Relaxed structures: MoTe2

Hydrostatic pressure was applied to MoTe2. The atoms and the lattice relaxed at each pressure.

MoTe2 (R3m), at 1.5 GPa, relaxed in r2SCAN+rVV10 (VASP):
{"group": "R3m", "cell": {"a": 3.529, "c": 20.808}, "sites": [["Mo", "3a", 0, 0, 0], ["Te", "3a", 0, 0, 0.5803], ["Te", "3a", 0, 0, 0.7529]]}

MoTe2 (R3m), at 1.5 GPa, relaxed in rev-vdW-DF2 (Quantum ESPRESSO):
{"group": "R3m", "cell": {"a": 3.534, "c": 20.624}, "sites": [["Mo", "3a", 0, 0, 0.9999], ["Te", "3a", 0, 0, 0.2454], ["Te", "3a", 0, 0, 0.4214]]}

MoTe2 (R3m), at 1.5 GPa, relaxed in LDA (VASP):
{"group": "R3m", "cell": {"a": 3.466, "c": 20.259}, "sites": [["Mo", "3a", 0, 0, 0.9999], ["Te", "3a", 0, 0, 0.2447], ["Te", "3a", 0, 0, 0.4221]]}

MoTe2 (R3m), at 3 GPa, relaxed in r2SCAN+rVV10 (VASP):
{"group": "R3m", "cell": {"a": 3.51, "c": 20.447}, "sites": [["Mo", "3a", 0, 0, 0.0001], ["Te", "3a", 0, 0, 0.5787], ["Te", "3a", 0, 0, 0.7545]]}

MoTe2 (R3m), at 3 GPa, relaxed in rev-vdW-DF2 (Quantum ESPRESSO):
{"group": "R3m", "cell": {"a": 3.514, "c": 20.279}, "sites": [["Mo", "3a", 0, 0, 0.9999], ["Te", "3a", 0, 0, 0.2438], ["Te", "3a", 0, 0, 0.4229]]}

MoTe2 (R3m), at 3 GPa, relaxed in LDA (VASP):
{"group": "R3m", "cell": {"a": 3.448, "c": 19.962}, "sites": [["Mo", "3a", 0, 0, 0.9999], ["Te", "3a", 0, 0, 0.2433], ["Te", "3a", 0, 0, 0.4235]]}

MoTe2 (R3m), at 6 GPa, relaxed in r2SCAN+rVV10 (VASP):
{"group": "R3m", "cell": {"a": 3.474, "c": 19.968}, "sites": [["Mo", "3a", 0, 0, 0.9999], ["Te", "3a", 0, 0, 0.2433], ["Te", "3a", 0, 0, 0.4235]]}

MoTe2 (R3m), at 6 GPa, relaxed in rev-vdW-DF2 (Quantum ESPRESSO):
{"group": "R3m", "cell": {"a": 3.478, "c": 19.841}, "sites": [["Mo", "3a", 0, 0, 0.0001], ["Te", "3a", 0, 0, 0.5749], ["Te", "3a", 0, 0, 0.7582]]}

MoTe2 (R3m), at 6 GPa, relaxed in LDA (VASP):
{"group": "R3m", "cell": {"a": 3.416, "c": 19.573}, "sites": [["Mo", "3a", 0, 0, 0.9999], ["Te", "3a", 0, 0, 0.2414], ["Te", "3a", 0, 0, 0.4254]]}
